ScSnSbTe4 (R3m)

The starting structure is that of SnSb2Te4 (R-3m), with 1/2 of the Sb replaced by Sc in one ordered arrangement.

How was it computed?
We optimised the atoms and lattice with plane-wave rev-vdW-DF2 in VASP, keeping the symmetry. We then ran the hybrid HSEsol (VASP) on the result.

Computing times, on virtual CPUs of a shared server
Method | k-points | One run
rev-vdW-DF2 (VASP) | 7×7×7 | 92 s on 8 CPUs
LAK (VASP) | 7×7×7 | 7.3 min on 2 CPUs
HSEsol (VASP) | 4×4×4 | 6.1 min on 8 CPUs
One run is the wall time to compute the 7-atom cell from scratch, at fixed geometry with those k-points, plus any analysis of its bands, orbitals and charges, which differs between methods.

The HSEsol k-mesh misses a band edge, which was reached by a step of 0.16 eV along the rev-vdW-DF2 bands. Spin-orbit coupling is left out of the properties listed below, though the crystal holds Sb and Te.

Where are the atoms?
data_ScSnSbTe4
_symmetry_space_group_name_H-M 'R3m'
_symmetry_Int_Tables_number 160
_cell_length_a 4.279
_cell_length_b 4.279
_cell_length_c 41.616
_cell_angle_alpha 90
_cell_angle_beta 90
_cell_angle_gamma 120
loop_
_atom_site_label
_atom_site_fract_x
_atom_site_fract_y
_atom_site_fract_z
Sc1 0 0 0.4265
Sn1 0 0 0
Sb1 0 0 0.5718
Te1 0 0 0.1295
Te2 0 0 0.865
Te3 0 0 0.2894
Te4 0 0 0.7177

Sc has 6 Te at 2.90 to 3.03 Å; Sn has 6 Te at 3.07 to 3.26 Å; Sb has 6 Te at 2.98 to 3.25 Å.

What does the calculation predict?
Band gap (eV): rev-vdW-DF2 gives 0.41, HSEsol gives 0.59
Formation energy (eV/atom): rev-vdW-DF2 gives −0.558
Volume per atom (Å³): rev-vdW-DF2 gives 31.42
Harmonic-mean hole mass (m_e): rev-vdW-DF2 gives 0.38

In rev-vdW-DF2 the gap is indirect; the conduction edge is mainly Sb p and Te p.